Relaxed structures: SnS2

Shear strain was applied to SnS2 between [1-100] and [11-20]. The strain is the decrease of the right angle between them, in hundredths of a radian. Only the atoms relaxed in the strained cells.

SnS2 (P63mc), relaxed in optB88-vdW (CP2K):
{"group": "P6_3mc", "cell": {"a": 3.75, "c": 11.641}, "sites": [["S", "2a", 0, 0, 0.1281], ["S", "2b", "1/3", "2/3", 0.372], ["Sn", "2b", "1/3", "2/3", 0.9998]]}

SnS2 (P63mc), +0.75% shear strain between [1-100] and [11-20], relaxed in HSE06+D3 (VASP):
{"group": "P2_1", "cell": {"a": 3.637, "b": 12.169, "c": 3.649, "beta": 119.68}, "sites": [["S", "2a", 0.0005, 0.3809, 0.9958], ["S", "2a", 0.3338, 0.6191, 0.6627], ["Sn", "2a", 0.3329, 0, 0.6708]]}

SnS2 (P63mc), +1.5% shear strain between [1-100] and [11-20], relaxed in HSE06+D3 (VASP):
{"group": "P2_1", "cell": {"a": 3.625, "b": 12.169, "c": 3.649, "beta": 119.35}, "sites": [["S", "2a", 0.0011, 0.3809, 0.9955], ["S", "2a", 0.3344, 0.6191, 0.6625], ["Sn", "2a", 0.3323, 0, 0.671]]}

SnS2 (P63mc), +1.5% shear strain between [1-100] and [11-20], relaxed in rVV10 (our DFT code):
{"group": "P2_1", "cell": {"a": 3.715, "b": 11.727, "c": 3.74, "beta": 119.35}, "sites": [["S", "2a", 0, 0.3728, 0.9973], ["S", "2a", 0.3333, 0.627, 0.6642], ["Sn", "2a", 0.3333, 0.0001, 0.6693]]}

SnS2 (P63mc), +1.5% shear strain between [1-100] and [11-20], relaxed in r2SCAN+D3(BJ) (our DFT code):
{"group": "P2_1", "cell": {"a": 3.636, "b": 11.922, "c": 3.659, "beta": 119.35}, "sites": [["S", "2a", 0.0005, 0.3774, 0.9964], ["S", "2a", 0.3337, 0.6226, 0.6637], ["Sn", "2a", 0.3329, 0, 0.67]]}

SnS2 (P63mc), +1.5% shear strain between [1-100] and [11-20], relaxed in r2SCAN+D3(BJ)-ATM (our DFT code):
{"group": "P2_1", "cell": {"a": 3.639, "b": 12.018, "c": 3.662, "beta": 119.35}, "sites": [["S", "2a", 0.0002, 0.3784, 0.9968], ["S", "2a", 0.3334, 0.6216, 0.664], ["Sn", "2a", 0.3332, 0, 0.6696]]}

SnS2 (P63mc), +1.5% shear strain between [1-100] and [11-20], relaxed in optB88-vdW (CP2K):
{"group": "P2_1", "cell": {"a": 3.726, "b": 11.64, "c": 3.75, "beta": 119.35}, "sites": [["S", "2a", 0.0002, 0.8718, 0.0021], ["S", "2a", 0.3331, 0.628, 0.6646], ["Sn", "2a", 0.3336, 0.0002, 0.6687]]}

SnS2 (P63mc), +2.25% shear strain between [1-100] and [11-20], relaxed in HSE06+D3 (VASP):
{"group": "P2_1", "cell": {"a": 3.613, "b": 12.169, "c": 3.649, "beta": 119.03}, "sites": [["S", "2a", 0.0001, 0.3809, 0.9929], ["S", "2a", 0.3332, 0.6191, 0.66], ["Sn", "2a", 0.3334, 0, 0.6737]]}

SnS2 (P63mc), +2.25% shear strain between [1-100] and [11-20], relaxed in rVV10 (our DFT code):
{"group": "P2_1", "cell": {"a": 3.703, "b": 11.727, "c": 3.74, "beta": 119.03}, "sites": [["S", "2a", 0.0001, 0.3728, 0.996], ["S", "2a", 0.3333, 0.6271, 0.6629], ["Sn", "2a", 0.3333, 0.0001, 0.6706]]}

SnS2 (P63mc), +2.25% shear strain between [1-100] and [11-20], relaxed in r2SCAN+D3(BJ) (our DFT code):
{"group": "P2_1", "cell": {"a": 3.624, "b": 11.922, "c": 3.659, "beta": 119.03}, "sites": [["S", "2a", 0.0004, 0.3774, 0.9946], ["S", "2a", 0.3335, 0.6226, 0.6622], ["Sn", "2a", 0.3331, 0, 0.6716]]}

SnS2 (P63mc), +2.25% shear strain between [1-100] and [11-20], relaxed in r2SCAN+D3(BJ)-ATM (our DFT code):
{"group": "P2_1", "cell": {"a": 3.627, "b": 12.018, "c": 3.663, "beta": 119.03}, "sites": [["S", "2a", 0.0003, 0.3783, 0.9952], ["S", "2a", 0.3334, 0.6216, 0.6626], ["Sn", "2a", 0.3332, 0, 0.6711]]}

SnS2 (P63mc), +2.25% shear strain between [1-100] and [11-20], relaxed in optB88-vdW (CP2K):
{"group": "P2_1", "cell": {"a": 3.713, "b": 11.64, "c": 3.75, "beta": 119.03}, "sites": [["S", "2a", 0.0001, 0.3718, 0.997], ["S", "2a", 0.3332, 0.628, 0.6636], ["Sn", "2a", 0.3333, 0.0002, 0.6696]]}
